Relaxed structures: CuAlO2

In CuAlO2, every O atom was replaced by Se or Te. Each began in the structure of CuAlO2, and the atoms and the lattice relaxed within its symmetry.

CuAlO2 (R-3m), relaxed in PBE+U (GPAW):
{"group": "R-3m", "cell": {"a": 2.891, "c": 17.189}, "sites": [["Al", "3b", 0, 0, 0.5], ["Cu", "3a", 0, 0, 0], ["O", "6c", 0, 0, 0.1101]]}

CuAlO2 (R-3m), relaxed in PBEsol+D3 (SIESTA):
{"group": "R-3m", "cell": {"a": 2.828, "c": 16.974}, "sites": [["Al", "3b", 0, 0, 0.5], ["Cu", "3a", 0, 0, 0], ["O", "6c", 0, 0, 0.1092]]}

CuAlSe2 (R-3m), relaxed in PBEsol (VASP):
{"group": "R-3m", "cell": {"a": 3.731, "c": 21.596}, "sites": [["Al", "3b", 0, 0, 0.5], ["Cu", "3a", 0, 0, 0], ["Se", "6c", 0, 0, 0.1038]]}

CuAlSe2 (R-3m), relaxed in PBE+U (GPAW):
{"group": "R-3m", "cell": {"a": 3.786, "c": 21.954}, "sites": [["Al", "3b", 0, 0, 0.5], ["Cu", "3a", 0, 0, 0], ["Se", "6c", 0, 0, 0.1046]]}

CuAlSe2 (R-3m), relaxed in r2SCAN (VASP):
{"group": "R-3m", "cell": {"a": 3.746, "c": 21.658}, "sites": [["Al", "3b", 0, 0, 0.5], ["Cu", "3a", 0, 0, 0], ["Se", "6c", 0, 0, 0.104]]}

CuAlSe2 (R-3m), relaxed in PBEsol+D3 (SIESTA):
{"group": "R-3m", "cell": {"a": 3.69, "c": 21.776}, "sites": [["Al", "3b", 0, 0, 0.5], ["Cu", "3a", 0, 0, 0], ["Se", "6c", 0, 0, 0.1038]]}

CuAlTe2 (R-3m), relaxed in PBEsol (VASP):
{"group": "R-3m", "cell": {"a": 4.076, "c": 23.391}, "sites": [["Al", "3b", 0, 0, 0.5], ["Cu", "3a", 0, 0, 0], ["Te", "6c", 0, 0, 0.1033]]}

CuAlTe2 (R-3m), relaxed in PBE+U (GPAW):
{"group": "R-3m", "cell": {"a": 4.132, "c": 23.751}, "sites": [["Al", "3b", 0, 0, 0.5], ["Cu", "3a", 0, 0, 0], ["Te", "6c", 0, 0, 0.1039]]}

CuAlTe2 (R-3m), relaxed in r2SCAN (VASP):
{"group": "R-3m", "cell": {"a": 4.107, "c": 23.496}, "sites": [["Al", "3b", 0, 0, 0.5], ["Cu", "3a", 0, 0, 0], ["Te", "6c", 0, 0, 0.1033]]}
